Crystal record: SrSnHf2O6 (Pmm2)

SrSnHf2O6 was modelled from BaCaTi2O6 (Pmm2; itself made from BaTiO3 by substitution) by replacing Ti by Hf, then replacing Ba by Sr, then replacing Ca by Sn.

How was it computed?
Structure relaxed by PBEsol in the program VASP. Also run on that structure: the hybrid PBE0@PBE (GPAW). Relaxed separately: the machine-learned potential MACE-MPA-0.

Computing times, on virtual CPUs of a shared server
Method | k-points | One run
PBEsol (VASP) | 7×5×5 | not given
revTPSS (VASP) | 7×5×5 | not given
PBE0@PBE (GPAW) | 4×3×3 | 3.6 min on 4 CPUs
MACE-MPA-0 | n/a | under 1 s on 1 CPU
One run is the wall time to compute the 10-atom cell from scratch, at fixed geometry with those k-points, plus any analysis of its bands, orbitals and charges, which differs between methods.

A machine-learned potential finds that this structure, once disturbed, distorts and gains at least 24 meV per atom. The PBE0@PBE k-mesh misses a band edge, which was reached by a step of 0.80 eV along the PBEsol bands. In PBEsol, the conduction edge lies off the points of symmetry and was only roughly located, which at times puts the electron mass 10% or more off.

Where are the atoms?
The crystal is orthorhombic (Pmm2). Its primitive cell in POSCAR format:
SrSnHf2O6
1.0
4.0807 0 0
0 5.799 0
0 0 5.854
O Sn Hf Sr
6 1 2 1
Direct
0.5 0.2711 0.7184
0.5 0.7289 0.7184
0 0 0.4543
0.5 0.7621 0.2315
0.5 0.2379 0.2315
0 0.5 0.9929
0 0 0.0783
0.5 0 0.5136
0.5 0.5 0.996
0 0.5 0.525

What does the calculation predict?
Property | Method and value
Band gap (eV) | PBEsol gives 2.78, PBE0@PBE gives 4.62
Formation energy (eV/atom) | PBEsol gives −3.042, MACE-MPA-0 gives −3.093
Volume per atom (Å³) | PBEsol gives 13.85, MACE-MPA-0 gives 14.49
Harmonic-mean electron mass (m_e) | PBEsol gives 0.639

In PBEsol the gap is indirect; the valence edge is mainly O p and Sn s. In GPAW, PBEsol gives a harmonic-mean electron mass of 0.701 m_e.

What is known of its stability?
At 0 K, MACE-MPA-0 finds it unstable, with imaginary vibration at the zone centre (down to 118i cm⁻¹).